Crystal record: Pb2ZnS3 (Amm2)

Pb2ZnS3 was derived from Pb2SnS3 (Amm2; itself made from PbS by substitution) by replacing Sn by Zn.

The geometry is from r2SCAN (VASP, 500 eV cutoff) under symmetry constraints. Single-point runs followed with the hybrid HSE06 (VASP). Values from PBEsol (GPAW) and the machine-learned potential SevenNet-0 follow a separate relaxation.

Computing times, on virtual CPUs of a shared AMD EPYC server
Method | k-points | One run
r2SCAN (VASP) | 2×7×7 | not given
PBEsol (GPAW) | 2×7×7 | 5.7 min on 8 CPUs
HSE06 (VASP) | 1×4×4 | not given
SevenNet-0 | n/a | under 1 s on 1 CPU
One run is the wall time to compute the 12-atom cell from scratch, at fixed geometry with those k-points, plus any analysis of its bands, orbitals and charges, which differs between methods.

A machine-learned potential finds that this structure, once disturbed, distorts and gains at least 107 meV per atom. Spin-orbit coupling is left out of the properties listed below, though the crystal holds Pb. The formation energy's elemental references include the S8 molecule.

The crystal is orthorhombic (Amm2). Its primitive cell in extended XYZ format, in Å:
12
Lattice="0 0 -12.0105 6.3575 1.9204 0 6.3575 -1.9204 0" pbc="T T T"
S 4.612 0 -3.534
S 8.701 0 -6.005
S 4.802 0 0
S 8.301 0 -1.838
S 4.612 0 -8.477
S 8.301 0 -10.173
Zn 10.59 0 -1.848
Zn 10.59 0 -10.162
Pb 1.823 0 -3.89
Pb 11.28 0 -6.005
Pb 0.854 0 0
Pb 1.823 0 -8.121

Zn has 5 S at 2.29 to 2.73 Å.

Property | Method and value
Band gap (eV) | r2SCAN gives 0.74, HSE06 gives 1.12, PBEsol gives 0.15
Formation energy (eV/atom) | r2SCAN gives −0.550, PBEsol gives −0.433, SevenNet-0 gives −0.443
Volume per atom (Å³) | r2SCAN gives 24.44, PBEsol gives 22.85, SevenNet-0 gives 25.23
Harmonic-mean electron mass (m_e) | r2SCAN gives 0.509
Harmonic-mean hole mass (m_e) | r2SCAN gives 0.57

In r2SCAN the gap is indirect; the valence edge is mainly S p and Pb s; the conduction edge is mainly Zn s and Pb p.

At 0 K, SevenNet-0 finds it unstable, with imaginary vibration at the zone centre (down to 158i cm⁻¹).